Cubic KCaHgSb from first principles

KCaHgSb was built from KBaHgSb (F-43m) by rearranging the K and Ba atoms into a pattern of space group P-43m, then replacing Ba by Ca.

Method
r2SCAN: meta-GGA DFT (VASP), gave the structure
HSE06: hybrid DFT (VASP), at the r2SCAN geometry
PBEsol: plane-wave DFT (VASP), relaxed for itself

Computing times, on virtual CPUs of a shared Intel Xeon server
Method | k-points | One run
r2SCAN (VASP) | 3×3×3 | 6.6 min on 2 CPUs
PBEsol (VASP) | 3×3×3 | 2.5 min on 2 CPUs
TASK (VASP) | 3×3×3 | 48 min on 1 CPU
DD-r2SCANH (VASP) | 2×2×2 | 4.1 min on 16 CPUs
HSE06 (VASP) | 2×2×2 | 6.2 min on 16 CPUs
One run is the wall time to compute the 16-atom cell from scratch, at fixed geometry with those k-points, plus any analysis of its bands, orbitals and charges, which differs between methods. One run of DD-r2SCANH (VASP) leaves out the run for its permittivity. Semilocal runs correct the energies, forces and stresses of HSE06 (VASP) for a coarse k-mesh, and a single run's time leaves them out.

Spin-orbit coupling is left out of the properties listed below, though the crystal holds Hg and Sb. The HSE06 k-mesh is coarse, which can put its gap about 0.05 eV off.

Properties
Property | Method and value
Band gap (eV) | r2SCAN gives 1.31, HSE06 gives 1.39, PBEsol gives 0.95
Formation energy (eV/atom) | r2SCAN gives −0.758, PBEsol gives −0.642
Volume per atom (Å³) | r2SCAN gives 31.40, PBEsol gives 30.12
Bulk modulus (GPa) | r2SCAN gives 27, PBEsol gives 27

In r2SCAN the valence edge is mainly Sb p and Hg s. TASK in the program VASP disagrees on the band gap, giving 1.92 eV. Local-orbital LDA in the program SIESTA disagrees on the volume per atom, giving 27.90 Å³.

Stability
At 0 K, PBEsol finds no imaginary vibration at the zone centre.

Structure
The crystal is cubic (P-43m). Its primitive cell in POSCAR format:
KCaHgSb
1.0
7.9499 0 0
0 7.9499 0
0 0 7.9499
K Ca Sb Hg
4 4 4 4
Direct
0 0 0
0 0.5 0.5
0.5 0 0.5
0 0 0.5
0.5 0.5 0
0.5 0.5 0.5
0.5 0 0
0 0.5 0
0.2709 0.2709 0.2291
0.2709 0.7291 0.7709
0.7291 0.2709 0.7709
0.7291 0.7291 0.2291
0.737 0.737 0.763
0.737 0.263 0.237
0.263 0.737 0.237
0.263 0.263 0.763